Relaxed structures: Y2CoNi4Ge3

In Y2CoNi4Ge3, one Ge atom in 9 (5-fold site) was replaced by Al or As. All runs used one cell of 30 atoms, in which the atoms and the lattice relaxed.

Y2CoNi4Ge3 (P-4m2), spin-polarized, relaxed in r2SCAN:
{"group": "P-4m2", "cell": {"a": 3.988, "c": 9.729}, "sites": [["Co", "1a", 0, 0, 0], ["Ge", "1b", 0.5, 0.5, 0], ["Ge", "2g", 0, 0.5, 0.3662], ["Ni", "1c", 0.5, 0.5, 0.5], ["Ni", "1d", 0, 0, 0.5], ["Ni", "2g", 0, 0.5, 0.1264], ["Y", "2g", 0, 0.5, 0.7529]]}

Al substituting for Ge (5-fold site) in Y2CoNi4Ge3 (P-4m2), 1 in 9, spin-polarized, relaxed in r2SCAN:
30
Lattice="3.9955 3.9942 0 -7.9837 3.9867 0 0 0 9.7372" pbc="T T T"
Ge -1.983 1.996 0.001
Ge 1.985 1.996 0.001
Co -3.991 3.989 0.013
Ge -1.993 5.986 0.012
Ni -5.993 3.992 1.235
Ni -1.988 3.987 1.235
Ni 1.999 3.993 1.226
Y -3.994 1.997 2.385
Y 0.001 1.996 2.439
Y -3.987 5.982 2.385
Ge -5.983 3.984 3.568
Ge -1.998 3.995 3.568
Ge 1.999 3.993 3.566
Ni -0.002 4.036 4.85
Ni -3.984 7.937 4.85
Ni -2.039 2 4.853
Ni -3.991 3.989 4.875
Ni -5.943 5.979 4.853
Ni -1.993 5.986 4.876
Al 0.001 1.996 6.091
Ge -3.994 1.994 6.196
Ge -3.987 5.984 6.196
Y -5.98 3.984 7.35
Y -2.001 3.994 7.35
Y 1.999 3.993 7.356
Ni 0.001 1.996 8.474
Ni -3.987 5.986 8.528
Ni 0.002 5.986 8.528
Co -0.001 0.013 9.733
Co 0.004 3.979 9.733

Al substituting for Ge (5-fold site) in Y2CoNi4Ge3 (P-4m2), 1 in 9, spin-polarized, relaxed in PBEsol (doubtful: it relaxed to a cell whose proportions differ from the given one's by over 8%):
30
Lattice="3.952 3.9531 0 -7.9134 3.9624 0 0 0 9.6822" pbc="T T T"
Ge -1.953 1.98 0.002
Ge 1.95 1.976 0.002
Co -3.958 3.959 0.014
Ge -1.982 5.936 0.012
Ni -5.941 3.965 1.24
Ni -1.976 3.954 1.24
Ni 1.974 3.955 1.233
Y -3.956 1.982 2.363
Y -0.002 1.978 2.425
Y -3.96 5.937 2.363
Ge -5.927 3.951 3.56
Ge -1.99 3.968 3.56
Ge 1.974 3.955 3.56
Ni -2.033 1.987 4.819
Ni -0.01 4.01 4.819
Ni -5.884 5.931 4.819
Ni -3.954 7.862 4.819
Ni -3.958 3.959 4.853
Ni -1.982 5.936 4.854
Al -0.002 1.978 6.031
Ge -3.96 1.985 6.157
Ge -3.956 5.934 6.157
Y -5.929 3.955 7.317
Y -1.987 3.964 7.317
Y 1.974 3.955 7.318
Ni -0.002 1.978 8.394
Ni -3.964 5.942 8.478
Ni 0 5.929 8.478
Co -0.001 0.026 9.674
Co -0.002 3.93 9.674

As substituting for Ge (5-fold site) in Y2CoNi4Ge3 (P-4m2), 1 in 9, spin-polarized, relaxed in r2SCAN:
30
Lattice="3.9888 3.9931 0 -7.9858 4.0012 0 0 0 9.6899" pbc="T T T"
Ge -2.002 2.001 0.001
Co -0.004 4.004 0.001
Ge -5.986 5.996 0.001
Co -3.995 7.986 0.001
Ni -5.986 3.997 1.222
Ni -2.002 4 1.222
Ni 1.993 3.994 1.223
Y -0.001 1.998 2.379
Y -3.996 5.998 2.412
Y -0.004 5.992 2.412
Ge -5.991 4.002 3.557
Ge -1.997 3.995 3.557
Ge 1.993 3.994 3.551
Ni -1.981 1.993 4.848
Ni 1.978 2.003 4.848
Ni -3.994 3.998 4.845
Ni -2 5.995 4.846
Ni -0.006 0.018 4.853
Ni 0.003 3.977 4.853
Ge -3.99 2.001 6.123
Ge -3.999 5.996 6.123
As -0.001 1.998 6.164
Y -5.991 3.998 7.286
Y -1.997 3.999 7.286
Y 1.993 3.994 7.291
Ni -3.99 2.001 8.456
Ni -0.001 1.998 8.473
Ni -3.999 5.996 8.456
Co -3.994 3.998 9.682
Ge -2 5.995 9.683

As substituting for Ge (5-fold site) in Y2CoNi4Ge3 (P-4m2), 1 in 9, spin-polarized, relaxed in PBEsol (doubtful: it relaxed to a cell whose proportions differ from the given one's by over 8%):
30
Lattice="3.9568 3.9584 0 -7.9043 3.9491 0 0 0 9.6469" pbc="T T T"
Co 0.002 3.964 0.003
Co -3.946 7.899 0.003
Ni -5.924 3.948 1.228
Ni -1.977 3.956 1.228
Ni 1.98 3.957 1.228
Y -3.951 1.973 2.391
Y 0.002 1.978 2.362
Y -3.95 5.931 2.391
Ge -5.93 3.953 3.547
Ge -1.971 3.951 3.547
Ge 1.98 3.957 3.542
Ni -0.006 0.02 4.835
Ni -1.956 1.97 4.83
Ni 1.96 1.985 4.83
Ni 0.009 3.936 4.835
Ni -3.951 3.952 4.822
Ni -1.972 5.931 4.823
Ge -3.95 1.975 6.091
As 0.002 1.978 6.128
Ge -3.951 5.929 6.091
Y -5.928 3.951 7.261
Y -1.973 3.954 7.261
Y 1.98 3.957 7.265
Ni -3.949 1.974 8.408
Ni 0.002 1.978 8.422
Ni -3.952 5.93 8.408
Ge -1.979 1.977 9.645
Co -3.951 3.952 9.641
Ge -5.922 5.927 9.645
Ge -1.972 5.931 9.64
